Relaxed structures: MgTiIrAl

In MgTiIrAl, every Mg atom was replaced by Be, Ca or Sr. Each began in the structure of MgTiIrAl, and the atoms and the lattice relaxed within its symmetry.

MgTiIrAl (F-43m), relaxed in HSE06 (VASP):
{"group": "F-43m", "cell": {"a": 6.192}, "sites": [["Al", "4d", 0.25, 0.25, 0.75], ["Ir", "4b", 0, 0, 0.5], ["Mg", "4a", 0, 0, 0], ["Ti", "4c", 0.25, 0.25, 0.25]]}

MgTiIrAl (F-43m), relaxed in PBEsol (GPAW):
{"group": "F-43m", "cell": {"a": 6.196}, "sites": [["Al", "4d", 0.25, 0.25, 0.75], ["Ir", "4b", 0, 0, 0.5], ["Mg", "4a", 0, 0, 0], ["Ti", "4c", 0.25, 0.25, 0.25]]}

MgTiIrAl (F-43m), relaxed in N12 (VASP):
{"group": "F-43m", "cell": {"a": 6.183}, "sites": [["Al", "4d", 0.25, 0.25, 0.75], ["Ir", "4b", 0, 0, 0.5], ["Mg", "4a", 0, 0, 0], ["Ti", "4c", 0.25, 0.25, 0.25]]}

MgTiIrAl (F-43m), relaxed in LDA (Quantum ESPRESSO):
{"group": "F-43m", "cell": {"a": 6.138}, "sites": [["Al", "4d", 0.25, 0.25, 0.75], ["Ir", "4b", 0, 0, 0.5], ["Mg", "4a", 0, 0, 0], ["Ti", "4c", 0.25, 0.25, 0.25]]}

MgTiIrAl (F-43m), relaxed in B1WC (VASP):
{"group": "F-43m", "cell": {"a": 6.17}, "sites": [["Al", "4d", 0.25, 0.25, 0.75], ["Ir", "4b", 0, 0, 0.5], ["Mg", "4a", 0, 0, 0], ["Ti", "4c", 0.25, 0.25, 0.25]]}

MgTiIrAl (F-43m), relaxed in vdW-DF-cx (SIESTA):
{"group": "F-43m", "cell": {"a": 6.221}, "sites": [["Al", "4d", 0.25, 0.25, 0.75], ["Ir", "4b", 0, 0, 0.5], ["Mg", "4a", 0, 0, 0], ["Ti", "4c", 0.25, 0.25, 0.25]]}

BeTiIrAl (F-43m), relaxed in PBEsol (GPAW):
{"group": "F-43m", "cell": {"a": 5.95}, "sites": [["Al", "4d", 0.25, 0.25, 0.75], ["Be", "4a", 0, 0, 0], ["Ir", "4b", 0, 0, 0.5], ["Ti", "4c", 0.25, 0.25, 0.25]]}

BeTiIrAl (F-43m), relaxed in r2SCAN (VASP):
{"group": "F-43m", "cell": {"a": 5.969}, "sites": [["Al", "4d", 0.25, 0.25, 0.75], ["Be", "4a", 0, 0, 0], ["Ir", "4b", 0, 0, 0.5], ["Ti", "4c", 0.25, 0.25, 0.25]]}

BeTiIrAl (F-43m), relaxed in N12 (VASP):
{"group": "F-43m", "cell": {"a": 5.937}, "sites": [["Al", "4d", 0.25, 0.25, 0.75], ["Be", "4a", 0, 0, 0], ["Ir", "4b", 0, 0, 0.5], ["Ti", "4c", 0.25, 0.25, 0.25]]}

BeTiIrAl (F-43m), relaxed in LDA (Quantum ESPRESSO):
{"group": "F-43m", "cell": {"a": 5.896}, "sites": [["Al", "4d", 0.25, 0.25, 0.75], ["Be", "4a", 0, 0, 0], ["Ir", "4b", 0, 0, 0.5], ["Ti", "4c", 0.25, 0.25, 0.25]]}

BeTiIrAl (F-43m), relaxed in B1WC (VASP):
{"group": "F-43m", "cell": {"a": 5.927}, "sites": [["Al", "4d", 0.25, 0.25, 0.75], ["Be", "4a", 0, 0, 0], ["Ir", "4b", 0, 0, 0.5], ["Ti", "4c", 0.25, 0.25, 0.25]]}

CaTiIrAl (F-43m), relaxed in PBEsol (GPAW):
{"group": "F-43m", "cell": {"a": 6.418}, "sites": [["Al", "4d", 0.25, 0.25, 0.75], ["Ca", "4a", 0, 0, 0], ["Ir", "4b", 0, 0, 0.5], ["Ti", "4c", 0.25, 0.25, 0.25]]}

CaTiIrAl (F-43m), relaxed in N12 (VASP):
{"group": "F-43m", "cell": {"a": 6.417}, "sites": [["Al", "4d", 0.25, 0.25, 0.75], ["Ca", "4a", 0, 0, 0], ["Ir", "4b", 0, 0, 0.5], ["Ti", "4c", 0.25, 0.25, 0.25]]}

CaTiIrAl (F-43m), relaxed in LDA (Quantum ESPRESSO):
{"group": "F-43m", "cell": {"a": 6.345}, "sites": [["Al", "4d", 0.25, 0.25, 0.75], ["Ca", "4a", 0, 0, 0], ["Ir", "4b", 0, 0, 0.5], ["Ti", "4c", 0.25, 0.25, 0.25]]}

CaTiIrAl (F-43m), relaxed in B1WC (VASP):
{"group": "F-43m", "cell": {"a": 6.395}, "sites": [["Al", "4d", 0.25, 0.25, 0.75], ["Ca", "4a", 0, 0, 0], ["Ir", "4b", 0, 0, 0.5], ["Ti", "4c", 0.25, 0.25, 0.25]]}

SrTiIrAl (F-43m), unstable to distortion according to a learned potential, relaxed in PBEsol (GPAW):
{"group": "F-43m", "cell": {"a": 6.581}, "sites": [["Al", "4d", 0.25, 0.25, 0.75], ["Ir", "4b", 0, 0, 0.5], ["Sr", "4a", 0, 0, 0], ["Ti", "4c", 0.25, 0.25, 0.25]]}

SrTiIrAl (F-43m), unstable to distortion according to a learned potential, relaxed in r2SCAN (VASP):
{"group": "F-43m", "cell": {"a": 6.627}, "sites": [["Al", "4d", 0.25, 0.25, 0.75], ["Ir", "4b", 0, 0, 0.5], ["Sr", "4a", 0, 0, 0], ["Ti", "4c", 0.25, 0.25, 0.25]]}

SrTiIrAl (F-43m), unstable to distortion according to a learned potential, relaxed in N12 (VASP):
{"group": "F-43m", "cell": {"a": 6.595}, "sites": [["Al", "4d", 0.25, 0.25, 0.75], ["Ir", "4b", 0, 0, 0.5], ["Sr", "4a", 0, 0, 0], ["Ti", "4c", 0.25, 0.25, 0.25]]}

SrTiIrAl (F-43m), unstable to distortion according to a learned potential, relaxed in LDA (Quantum ESPRESSO):
{"group": "F-43m", "cell": {"a": 6.505}, "sites": [["Al", "4d", 0.25, 0.25, 0.75], ["Ir", "4b", 0, 0, 0.5], ["Sr", "4a", 0, 0, 0], ["Ti", "4c", 0.25, 0.25, 0.25]]}

SrTiIrAl (F-43m), unstable to distortion according to a learned potential, relaxed in B1WC (VASP):
{"group": "F-43m", "cell": {"a": 6.555}, "sites": [["Al", "4d", 0.25, 0.25, 0.75], ["Ir", "4b", 0, 0, 0.5], ["Sr", "4a", 0, 0, 0], ["Ti", "4c", 0.25, 0.25, 0.25]]}

SrTiIrAl (F-43m), unstable to distortion according to a learned potential, relaxed in vdW-DF-cx (SIESTA):
{"group": "F-43m", "cell": {"a": 6.592}, "sites": [["Al", "4d", 0.25, 0.25, 0.75], ["Ir", "4b", 0, 0, 0.5], ["Sr", "4a", 0, 0, 0], ["Ti", "4c", 0.25, 0.25, 0.25]]}
